Relaxed structures: TiVO4

The amount of Cl in TiVO4 was varied, by putting it in place of one O atom (next to 1 Ti and 2 V) in cells of 24 and 12 atoms. In each cell the atoms and the lattice relaxed.

TiVO4 (Pmn21), spin-polarized, relaxed in LDA (VASP):
{"group": "Pmn2_1", "cell": {"a": 2.853, "b": 9.094, "c": 4.525}, "sites": [["O", "2a", 0, 0.0294, 0.8006], ["O", "2a", 0, 0.2276, 0.2008], ["O", "2a", 0, 0.5253, 0.7942], ["O", "2a", 0, 0.7188, 0.1934], ["Ti", "2a", 0, 0.8734, 0.5059], ["V", "2a", 0, 0.3786, 0.5051]]}

Cl substituting for O (next to 1 Ti and 2 V) in TiVO4 (Pmn21), 6.25% Cl, spin-polarized, relaxed in LDA (VASP):
24
Lattice="-2.8557 -0.1447 -4.6568 2.8557 -0.1447 -4.6568 0 -9.2741 -0.2908" pbc="T T T"
O 0 -7.4 -8.594
Cl 0 -2.797 -8.46
V 0 -6.006 -7.289
Ti 0 -1.093 -6.722
O -1.433 -6.885 -6.335
O 1.433 -6.885 -6.335
O -1.404 -2.297 -6.108
O 1.404 -2.297 -6.108
O 0 -4.68 -5.982
O 0 -9.147 -5.682
V -1.208 -3.782 -4.899
V 1.208 -3.782 -4.899
Ti -1.455 -8.177 -4.821
Ti 1.455 -8.177 -4.821
O 0 -7.263 -3.954
O 0 -2.731 -3.854
O -1.387 -5.036 -3.564
O 1.387 -5.036 -3.564
O -1.403 -0.287 -3.096
O 1.403 -0.287 -3.096
Ti 0 -1.426 -2.468
V 0 -5.828 -2.415
O 0 -4.478 -1.19
O 0 -8.982 -1

Cl substituting for O (next to 1 Ti and 2 V) in TiVO4 (Pmn21), 12.5% Cl, spin-polarized, relaxed in LDA (VASP):
12
Lattice="-2.9087 0 0 0 -0.2266 -4.6975 0 -9.3857 -0.4571" pbc="T T T"
Ti -1.454 -8.295 -4.989
O 0 -7.437 -4.146
Cl 0 -2.806 -3.85
O -1.454 -5.253 -3.759
O -1.454 -0.247 -3.048
V 0 -6.011 -2.735
Ti 0 -0.995 -2.041
O -1.454 -6.892 -1.817
O -1.454 -2.159 -1.489
O 0 -4.61 -1.416
O 0 -9.142 -1.144
V -1.454 -3.827 -0.494
